Relaxed structures: CdZn4S5

Films of CdZn4S5 with (11-20) faces were cut to different thicknesses. Each has the bulk's composition, and bare surfaces. Indices refer to the conventional cell of the ordered crystal (R3m). The in-plane lattice was held at the bulk's, and all atoms relaxed.

The (11-20) surface of CdZn4S5 (R3m), 3.8 Å film, relaxed in PBEsol (VASP):
20
Lattice="16.0155 0 0 -0.9213 6.5891 0 0 0 14.9207" pbc="T T F"
S 14.173 5.283 6.172
S 8.655 0.2 6.437
S 5.276 1.851 6.397
S 11.498 2.649 6.402
S 1.935 3.496 6.362
Zn 9.422 2.197 7.14
Cd -0.416 3.499 7.078
Zn 12.215 4.667 7.101
Zn 6.541 0.174 7.205
Zn 3.166 1.792 7.189
Zn 6.081 3.468 7.715
Zn 2.705 5.087 7.732
Cd 0.045 0.205 7.843
Zn 12.676 1.372 7.82
Zn 8.961 5.492 7.781
S 8.195 3.495 8.484
S 4.815 5.145 8.524
S 11.037 5.943 8.519
S 2.396 0.201 8.559
S 14.634 1.988 8.748

The (11-20) surface of CdZn4S5 (R3m), 5.8 Å film, relaxed in PBEsol (VASP):
30
Lattice="16.0155 0 0 -0.9213 6.5891 0 0 0 16.8414" pbc="T T F"
S 14.176 5.482 6.199
S 8.754 0.015 6.441
S 5.361 1.929 6.419
S 11.564 2.588 6.401
S 2.084 3.698 6.395
Cd -0.336 3.609 6.674
Zn 6.567 0.114 6.932
Zn 3.176 1.807 6.937
Zn 9.439 2.106 6.908
Zn 12.188 4.688 6.884
S 2.35 0.258 8.421
Zn 12.372 1.739 8.421
S 14.681 2.121 8.421
Zn 5.938 2.99 8.421
S 8.26 3.382 8.421
Zn 2.562 4.766 8.421
S 4.885 5.118 8.421
Zn 8.675 5.7 8.421
S 11.034 5.978 8.421
Cd 14.865 6.474 8.421
Zn 6.567 0.114 9.909
Zn 3.176 1.807 9.905
Zn 9.439 2.106 9.933
Zn 12.188 4.688 9.958
Cd -0.336 3.609 10.167
S 8.754 0.015 10.401
S 5.361 1.929 10.423
S 11.564 2.588 10.441
S 2.084 3.698 10.447
S 14.176 5.482 10.642

The (11-20) surface of CdZn4S5 (R3m), 7.7 Å film, relaxed in PBEsol (VASP):
40
Lattice="16.0155 0 0 -0.9213 6.5891 0 0 0 18.7621" pbc="T T F"
S 14.173 5.421 6.084
S 5.376 1.925 6.408
S 11.555 2.619 6.394
S 2.089 3.667 6.371
S 8.739 0.065 6.455
Cd -0.326 3.608 6.729
Zn 12.223 4.691 6.95
Zn 3.22 1.832 7.036
Zn 9.46 2.125 7.007
Zn 6.581 0.152 7.064
Cd 14.986 6.529 8.162
Zn 12.412 1.708 8.323
Zn 5.97 3.059 8.315
Zn 2.572 4.795 8.316
Zn 8.734 5.693 8.324
S 14.703 2.102 8.436
S 2.406 0.282 8.478
S 8.282 3.402 8.474
S 4.885 5.141 8.494
S 11.063 5.977 8.455
S 8.743 0.108 10.288
S 5.345 1.846 10.268
S 11.524 2.683 10.307
S 1.945 3.577 10.284
S 14.243 5.397 10.326
Zn 3.033 1.5 10.446
Zn 9.195 2.399 10.438
Zn 11.952 5.002 10.439
Zn 5.51 6.353 10.447
Cd 15.446 3.234 10.6
Zn 6.12 3.447 11.698
Zn 2.759 5.127 11.726
Zn 12.684 1.397 11.812
Zn 8.999 5.419 11.755
Cd 0.135 0.313 12.033
S 8.278 3.36 12.307
S 2.549 0.372 12.391
S 4.916 5.219 12.354
S 11.094 5.914 12.368
S 14.634 2.127 12.678
